Relaxed structures: LaPS

The amount of Si in LaPS was varied, by putting it in place of one P atom in cells of 48 and 24 atoms. In each cell the atoms and the lattice relaxed.

Si substituting for P in LaPS (Pnma), 6.25% Si, spin-polarized, relaxed in r2SCAN:
48
Lattice="-5.7501 5.6464 0.0117 5.7455 5.6417 -0.0033 0.025 -5.657 -17.3328" pbc="T T T"
P -1.773 -3.103 -17.282
Si -1.777 0.277 -17.318
P 3.954 0.283 -17.282
P -1.789 2.569 -17.234
La -0.065 -1.427 -14.959
La -0.095 4.228 -14.983
La -2.978 1.424 -14.673
La 2.779 1.413 -14.747
S -0.064 -4.246 -14.213
S -0.07 1.399 -14.218
S -2.945 -1.407 -14.052
S 2.805 -1.409 -14.05
S -0.067 -1.421 -11.94
S -0.072 4.223 -11.943
S -2.934 1.408 -11.754
S 2.813 1.403 -11.789
La -0.082 1.403 -11.26
La -0.093 7.044 -11.251
La 2.79 4.221 -11.05
La -2.956 4.23 -11.033
P 1.091 0.273 -8.717
P -4.659 2.532 -8.709
P 1.092 2.53 -8.716
P 1.088 5.916 -8.714
P -1.064 -0.292 -8.612
P -1.063 3.094 -8.606
P 4.682 3.092 -8.613
P -1.065 5.351 -8.602
La -2.763 1.398 -6.286
La 2.981 1.4 -6.281
La 0.11 -1.419 -6.07
La 0.114 4.219 -6.064
S -2.791 4.219 -5.554
S 2.958 4.219 -5.539
S 0.1 1.4 -5.38
S 0.099 7.045 -5.39
S -2.77 7.036 -3.258
S 2.979 7.034 -3.284
S 0.084 4.218 -3.111
S 0.078 9.873 -3.108
La -2.767 4.201 -2.622
La 2.985 4.222 -2.579
La 0.132 7.048 -2.392
La 0.106 1.401 -2.349
P 1.768 5.399 -0.057
P 1.786 8.745 -0.068
P 1.797 3.139 -0.037
P -3.983 5.342 -0.033

Si substituting for P in LaPS (Pnma), 6.25% Si, spin-polarized, relaxed in PBEsol:
48
Lattice="-5.661 5.5678 0.0082 5.6577 5.5644 -0.0031 0.0188 -5.5741 -17.0005" pbc="T T T"
P -1.724 -3.034 -16.953
Si -1.725 0.249 -16.985
P 3.907 0.263 -16.955
P -1.732 2.559 -16.917
La -0.076 -1.408 -14.664
La -0.103 4.173 -14.693
La 2.716 1.398 -14.467
La -2.951 1.408 -14.408
S -0.093 1.379 -13.962
S -0.089 -4.188 -13.948
S -2.913 -1.384 -13.799
S 2.748 -1.384 -13.793
S -0.082 -1.4 -11.698
S -0.086 4.166 -11.706
S 2.747 1.387 -11.555
S -2.911 1.39 -11.524
La -0.101 1.386 -11.043
La -0.11 6.948 -11.034
La -2.922 4.173 -10.828
La 2.736 4.166 -10.843
P -1.075 -0.266 -8.452
P 1.097 0.252 -8.548
P -4.565 2.519 -8.542
P 1.098 2.518 -8.547
P 4.583 3.032 -8.452
P 1.095 5.816 -8.546
P -1.074 3.033 -8.446
P -1.076 5.3 -8.442
La -2.714 1.381 -6.164
La 2.943 1.384 -6.158
La 0.122 -1.396 -5.958
La 0.126 4.164 -5.952
S -2.731 4.164 -5.46
S 2.93 4.163 -5.442
S 0.11 1.385 -5.288
S 0.109 6.951 -5.302
S -2.715 6.94 -3.185
S 2.945 6.938 -3.21
S 0.097 4.166 -3.037
S 0.092 9.742 -3.043
La -2.713 4.145 -2.57
La 2.952 4.167 -2.528
La 0.134 6.957 -2.352
La 0.113 1.385 -2.307
P 1.71 5.342 -0.051
P 1.737 8.606 -0.063
P 1.753 3.072 -0.035
P -3.951 5.289 -0.034

Si substituting for P in LaPS (Pnma), 6.25% Si, spin-polarized, relaxed in HSE06:
48
Lattice="-5.722 5.6176 0.0119 5.7172 5.6128 -0.0032 0.0253 -5.6286 -17.2509" pbc="T T T"
P -1.76 -3.081 -17.201
Si -1.763 0.271 -17.242
P 3.937 0.274 -17.201
P -1.775 2.568 -17.151
La -0.07 -1.421 -14.888
La -0.101 4.207 -14.912
La 2.759 1.406 -14.687
La -2.97 1.417 -14.612
S -0.071 -4.225 -14.142
S -0.078 1.391 -14.149
S -2.938 -1.399 -13.991
S 2.783 -1.402 -13.988
S -0.075 -1.415 -11.879
S -0.08 4.201 -11.883
S -2.927 1.4 -11.703
S 2.792 1.396 -11.738
La -0.088 1.395 -11.199
La -0.099 7.008 -11.189
La -2.948 4.208 -10.978
La 2.77 4.199 -10.997
P 1.091 0.265 -8.675
P -4.632 2.525 -8.667
P 1.091 2.523 -8.675
P 1.088 5.879 -8.673
P -1.062 -0.286 -8.572
P -1.062 3.071 -8.566
P 4.654 3.069 -8.573
P -1.064 5.329 -8.562
La -2.742 1.39 -6.258
La 2.974 1.392 -6.252
La 0.116 -1.413 -6.05
La 0.12 4.197 -6.043
S -2.77 4.197 -5.523
S 2.952 4.196 -5.508
S 0.109 1.392 -5.358
S 0.108 7.008 -5.369
S 2.973 6.997 -3.265
S -2.745 6.999 -3.235
S 0.091 4.196 -3.099
S 0.085 9.823 -3.097
La -2.748 4.177 -2.602
La 2.977 4.2 -2.556
La 0.14 7.012 -2.382
La 0.112 1.394 -2.337
P 1.752 5.378 -0.055
P 1.773 8.694 -0.067
P 1.783 3.118 -0.035
P -3.972 5.321 -0.033

Si substituting for P in LaPS (Pnma), 12.5% Si, spin-polarized, relaxed in r2SCAN:
24
Lattice="0.0058 -5.6478 -0.0096 -5.762 0.006 0.0156 0.0473 -0.0295 -17.3233" pbc="T T T"
Si -1.782 -5.369 -17.316
P -1.768 -3.079 -17.235
La -0.065 -1.435 -14.996
La -2.979 -4.218 -14.68
S -0.062 -4.261 -14.22
S -2.939 -1.404 -14.037
S -0.056 -1.433 -11.945
S -2.925 -4.245 -11.754
La -0.071 -4.256 -11.263
La -2.948 -1.426 -11.032
P -4.651 -5.382 -8.71
P -4.653 -3.121 -8.707
P -1.044 -2.565 -8.607
P -1.046 -0.305 -8.605
La -2.747 -4.259 -6.286
La -5.629 -1.43 -6.052
S -2.776 -1.438 -5.549
S -5.632 -4.254 -5.377
S -2.737 -4.275 -3.277
S -5.661 -1.428 -3.099
La -2.752 -1.454 -2.607
La -5.606 -4.25 -2.358
P -3.958 -2.507 -0.052
P -4.019 -0.261 -0.043

Si substituting for P in LaPS (Pnma), 12.5% Si, spin-polarized, relaxed in PBEsol (doubtful):
24
Lattice="0.0038 -5.5699 -0.0055 -5.6796 0.0038 0.0119 0.0362 -0.0172 -16.9651" pbc="T T T"
Si -1.744 -5.32 -16.928
P -1.717 -3.011 -16.884
La -0.077 -1.411 -14.681
La -2.965 -4.149 -14.379
S -0.093 -4.204 -13.952
S -2.912 -1.373 -13.767
S -0.075 -1.409 -11.688
S -2.91 -4.182 -11.495
La -0.095 -4.192 -11.029
La -2.921 -1.4 -10.808
P -4.568 -5.323 -8.528
P -4.571 -3.053 -8.526
P -1.059 -2.544 -8.431
P -1.059 -0.273 -8.429
La -2.708 -4.194 -6.154
La -5.541 -1.403 -5.928
S -2.726 -1.411 -5.454
S -5.547 -4.187 -5.275
S -2.69 -4.215 -3.192
S -5.576 -1.394 -3.004
La -2.711 -1.431 -2.562
La -5.526 -4.18 -2.305
P -3.906 -2.498 -0.053
P -3.979 -0.243 -0.054
